Relaxed structures: Hf2AlN

One point defect at a time was put into Hf2AlN: N vacancy; N-on-Al antisite; H interstitial. The perfect cell has 32 atoms. Its lattice was held, and the atoms relaxed.

A neutral N vacancy in Hf2AlN (P63/mmc), 32-atom cell, relaxed in r2SCAN:
{"group": "P-3m1", "cell": {"a": 6.361, "c": 14.275}, "sites": [["Al", "2d", "1/3", "2/3", 0.7495], ["Al", "6i", 0.1697, 0.3394, 0.2502], ["Hf", "2d", "1/3", "2/3", 0.0869], ["Hf", "2d", "1/3", "2/3", 0.4121], ["Hf", "6i", 0.1664, 0.3328, 0.5898], ["Hf", "6i", 0.1704, 0.3407, 0.9093], ["N", "1b", 0, 0, 0.5], ["N", "3e", 0, 0.5, 0], ["N", "3f", 0, 0.5, 0.5]]}

A neutral N vacancy in Hf2AlN (P63/mmc), 32-atom cell, relaxed in PBEsol:
{"group": "P-3m1", "cell": {"a": 6.334, "c": 14.198}, "sites": [["Al", "2d", "1/3", "2/3", 0.7497], ["Al", "6i", 0.169, 0.338, 0.25], ["Hf", "2d", "1/3", "2/3", 0.0865], ["Hf", "2d", "1/3", "2/3", 0.4124], ["Hf", "6i", 0.1664, 0.3329, 0.5892], ["Hf", "6i", 0.1701, 0.3403, 0.91], ["N", "1b", 0, 0, 0.5], ["N", "3e", 0, 0.5, 0], ["N", "3f", 0, 0.5, 0.5]]}

A neutral N-on-Al antisite in Hf2AlN (P63/mmc), 32-atom cell, relaxed in r2SCAN:
{"group": "Amm2", "cell": {"a": 14.275, "b": 6.361, "c": 11.018}, "sites": [["Al", "2a", 0, 0, 0.3303], ["Al", "2a", 0, 0, 0.8311], ["Al", "2b", 0.5, 0, 0.6635], ["Al", "4d", 0, 0.2485, 0.08], ["Al", "4e", 0.5, 0.2336, 0.92], ["Hf", "4c", 0.1597, 0, 0.664], ["Hf", "4c", 0.1625, 0, 0.1642], ["Hf", "4c", 0.3378, 0, 0.831], ["Hf", "4c", 0.355, 0, 0.3274], ["Hf", "8f", 0.1625, 0.2486, 0.4132], ["Hf", "8f", 0.338, 0.2489, 0.0807], ["N", "2b", 0.5, 0, 0.3321], ["N", "4c", 0.25, 0, 0.9964], ["N", "4c", 0.2525, 0, 0.4973], ["N", "8f", 0.2505, 0.2498, 0.2474]]}

A neutral N-on-Al antisite in Hf2AlN (P63/mmc), 32-atom cell, relaxed in PBEsol:
{"group": "Amm2", "cell": {"a": 14.198, "b": 6.334, "c": 10.97}, "sites": [["Al", "2a", 0, 0, 0.3302], ["Al", "2a", 0, 0, 0.8311], ["Al", "2b", 0.5, 0, 0.664], ["Al", "4d", 0, 0.2487, 0.0804], ["Al", "4e", 0.5, 0.2333, 0.9196], ["Hf", "4c", 0.1606, 0, 0.6641], ["Hf", "4c", 0.1633, 0, 0.1643], ["Hf", "4c", 0.3375, 0, 0.831], ["Hf", "4c", 0.3539, 0, 0.3283], ["Hf", "8f", 0.1632, 0.2487, 0.4135], ["Hf", "8f", 0.338, 0.2498, 0.0805], ["N", "2b", 0.5, 0, 0.3284], ["N", "4c", 0.2504, 0, 0.9968], ["N", "4c", 0.2526, 0, 0.4971], ["N", "8f", 0.251, 0.2492, 0.2476]]}

A neutral H interstitial in Hf2AlN (P63/mmc), 32-atom cell, relaxed in r2SCAN:
{"group": "P3m1", "cell": {"a": 6.361, "c": 14.275}, "sites": [["Al", "1b", "1/3", "2/3", 0.7503], ["Al", "1c", "2/3", "1/3", 0.2504], ["Al", "3d", 0.1763, 0.3527, 0.2481], ["Al", "3d", 0.3334, 0.1667, 0.7499], ["H", "1a", 0, 0, 0.3344], ["Hf", "1b", "1/3", "2/3", 0.0858], ["Hf", "1b", "1/3", "2/3", 0.4126], ["Hf", "1c", "2/3", "1/3", 0.5897], ["Hf", "1c", "2/3", "1/3", 0.9103], ["Hf", "3d", 0.1662, 0.3325, 0.9101], ["Hf", "3d", 0.1669, 0.3338, 0.5905], ["Hf", "3d", 0.3299, 0.165, 0.4089], ["Hf", "3d", 0.3331, 0.1665, 0.0905], ["N", "1a", 0, 0, 0.0005], ["N", "1a", 0, 0, 0.5051], ["N", "3d", 0.5007, 0.0013, 0.9992], ["N", "3d", 0.5013, 0.0027, 0.4999]]}

A neutral H interstitial in Hf2AlN (P63/mmc), 32-atom cell, relaxed in PBEsol:
{"group": "P3m1", "cell": {"a": 6.334, "c": 14.198}, "sites": [["Al", "1b", "1/3", "2/3", 0.7503], ["Al", "1c", "2/3", "1/3", 0.2504], ["Al", "3d", 0.1749, 0.3498, 0.2482], ["Al", "3d", 0.3336, 0.1668, 0.7499], ["H", "1a", 0, 0, 0.3333], ["Hf", "1b", "1/3", "2/3", 0.0859], ["Hf", "1b", "1/3", "2/3", 0.4128], ["Hf", "1c", "2/3", "1/3", 0.5892], ["Hf", "1c", "2/3", "1/3", 0.9109], ["Hf", "3d", 0.1663, 0.3325, 0.9107], ["Hf", "3d", 0.167, 0.334, 0.59], ["Hf", "3d", 0.3304, 0.1652, 0.4098], ["Hf", "3d", 0.3331, 0.1666, 0.0896], ["N", "1a", 0, 0, 0.0004], ["N", "1a", 0, 0, 0.5047], ["N", "3d", 0.5005, 0.001, 0.9993], ["N", "3d", 0.501, 0.0021, 0.5]]}
